Relaxed structures: Fe14GaGe

One point defect at a time was put into Fe14GaGe: Fe vacancy (site 1 of 6); Fe vacancy (site 2 of 6). The perfect cell has 32 atoms. Its lattice was held, and the atoms relaxed.

Fe14GaGe (Cmmm), spin-polarized, relaxed in r2SCAN:
{"group": "Cmmm", "cell": {"a": 6.01, "b": 8.005, "c": 7.979}, "sites": [["Fe", "2a", 0, 0, 0], ["Fe", "2b", 0, 0.5, 0], ["Fe", "4e", 0.25, 0.25, 0], ["Fe", "4f", 0.25, 0.25, 0.5], ["Fe", "8n", 0, 0.2503, 0.2537], ["Fe", "8o", 0.2498, 0, 0.2453], ["Ga", "2c", 0, 0.5, 0.5], ["Ge", "2d", 0, 0, 0.5]]}

Fe14GaGe (Cmmm), spin-polarized, relaxed in PBEsol:
{"group": "Cmmm", "cell": {"a": 5.76, "b": 7.868, "c": 7.88}, "sites": [["Fe", "2a", 0, 0, 0], ["Fe", "2b", 0, 0.5, 0], ["Fe", "4e", 0.25, 0.25, 0], ["Fe", "4f", 0.25, 0.25, 0.5], ["Fe", "8n", 0, 0.251, 0.251], ["Fe", "8o", 0.2486, 0, 0.245], ["Ga", "2c", 0, 0.5, 0.5], ["Ge", "2d", 0, 0, 0.5]]}

Fe14GaGe (Cmmm), spin-polarized, relaxed in r2SCAN+rVV10:
{"group": "Cmmm", "cell": {"a": 5.984, "b": 7.979, "c": 7.952}, "sites": [["Fe", "2a", 0, 0, 0], ["Fe", "2b", 0, 0.5, 0], ["Fe", "4e", 0.25, 0.25, 0], ["Fe", "4f", 0.25, 0.25, 0.5], ["Fe", "8n", 0, 0.2503, 0.2536], ["Fe", "8o", 0.2498, 0, 0.2454], ["Ga", "2c", 0, 0.5, 0.5], ["Ge", "2d", 0, 0, 0.5]]}

A neutral Fe vacancy (site 1 of 6) in Fe14GaGe (Cmmm), 32-atom cell, spin-polarized, relaxed in r2SCAN:
{"group": "Immm", "cell": {"a": 6.01, "b": 8.005, "c": 15.958}, "sites": [["Fe", "2b", 0, 0.5, 0.5], ["Fe", "2c", 0, 0, 0.5], ["Fe", "2d", 0, 0.5, 0], ["Fe", "8k", 0.25, 0.25, 0.25], ["Fe", "8l", 0, 0.253, 0.3746], ["Fe", "8l", 0, 0.2542, 0.1284], ["Fe", "8m", 0.2371, 0, 0.1151], ["Fe", "8m", 0.2473, 0, 0.377], ["Fe", "8n", 0.2395, 0.2428, 0], ["Ga", "4j", 0, 0.5, 0.2537], ["Ge", "4i", 0, 0, 0.2481]]}

A neutral Fe vacancy (site 1 of 6) in Fe14GaGe (Cmmm), 32-atom cell, spin-polarized, relaxed in PBEsol:
{"group": "Immm", "cell": {"a": 5.76, "b": 7.868, "c": 15.759}, "sites": [["Fe", "2b", 0, 0.5, 0.5], ["Fe", "2c", 0, 0, 0.5], ["Fe", "2d", 0, 0.5, 0], ["Fe", "8k", 0.25, 0.25, 0.25], ["Fe", "8l", 0, 0.2526, 0.3752], ["Fe", "8l", 0, 0.2552, 0.1267], ["Fe", "8m", 0.2364, 0, 0.1156], ["Fe", "8m", 0.2482, 0, 0.3769], ["Fe", "8n", 0.2426, 0.2449, 0], ["Ga", "4j", 0, 0.5, 0.2544], ["Ge", "4i", 0, 0, 0.2486]]}

A neutral Fe vacancy (site 1 of 6) in Fe14GaGe (Cmmm), 32-atom cell, spin-polarized, relaxed in r2SCAN+rVV10:
{"group": "Immm", "cell": {"a": 5.984, "b": 7.979, "c": 15.904}, "sites": [["Fe", "2b", 0, 0.5, 0.5], ["Fe", "2c", 0, 0, 0.5], ["Fe", "2d", 0, 0.5, 0], ["Fe", "8k", 0.25, 0.25, 0.25], ["Fe", "8l", 0, 0.253, 0.3746], ["Fe", "8l", 0, 0.2542, 0.1284], ["Fe", "8m", 0.237, 0, 0.1151], ["Fe", "8m", 0.2474, 0, 0.377], ["Fe", "8n", 0.2395, 0.2427, 0], ["Ga", "4j", 0, 0.5, 0.2538], ["Ge", "4i", 0, 0, 0.2481]]}

A neutral Fe vacancy (site 2 of 6) in Fe14GaGe (Cmmm), 32-atom cell, spin-polarized, relaxed in r2SCAN:
{"group": "Immm", "cell": {"a": 6.01, "b": 8.005, "c": 15.958}, "sites": [["Fe", "2a", 0, 0, 0], ["Fe", "2c", 0, 0, 0.5], ["Fe", "2d", 0, 0.5, 0], ["Fe", "8k", 0.25, 0.25, 0.25], ["Fe", "8l", 0, 0.246, 0.3717], ["Fe", "8l", 0, 0.2475, 0.1255], ["Fe", "8m", 0.2361, 0.5, 0.3849], ["Fe", "8m", 0.2474, 0.5, 0.1225], ["Fe", "8n", 0.2395, 0.2576, 0.5], ["Ga", "4j", 0, 0.5, 0.2517], ["Ge", "4i", 0, 0, 0.2469]]}

A neutral Fe vacancy (site 2 of 6) in Fe14GaGe (Cmmm), 32-atom cell, spin-polarized, relaxed in PBEsol:
{"group": "Immm", "cell": {"a": 5.76, "b": 7.868, "c": 15.759}, "sites": [["Fe", "2a", 0, 0, 0], ["Fe", "2c", 0, 0, 0.5], ["Fe", "2d", 0, 0.5, 0], ["Fe", "8k", 0.25, 0.25, 0.25], ["Fe", "8l", 0, 0.2466, 0.3734], ["Fe", "8l", 0, 0.249, 0.1251], ["Fe", "8m", 0.2382, 0.5, 0.3845], ["Fe", "8m", 0.2495, 0, 0.3771], ["Fe", "8n", 0.243, 0.255, 0.5], ["Ga", "4j", 0, 0.5, 0.2515], ["Ge", "4i", 0, 0, 0.2462]]}

A neutral Fe vacancy (site 2 of 6) in Fe14GaGe (Cmmm), 32-atom cell, spin-polarized, relaxed in r2SCAN+rVV10:
{"group": "Immm", "cell": {"a": 5.984, "b": 7.979, "c": 15.904}, "sites": [["Fe", "2a", 0, 0, 0], ["Fe", "2c", 0, 0, 0.5], ["Fe", "2d", 0, 0.5, 0], ["Fe", "8k", 0.25, 0.25, 0.25], ["Fe", "8l", 0, 0.246, 0.3718], ["Fe", "8l", 0, 0.2476, 0.1255], ["Fe", "8m", 0.2361, 0.5, 0.3849], ["Fe", "8m", 0.2475, 0.5, 0.1226], ["Fe", "8n", 0.2394, 0.2576, 0.5], ["Ga", "4j", 0, 0.5, 0.2517], ["Ge", "4i", 0, 0, 0.2468]]}
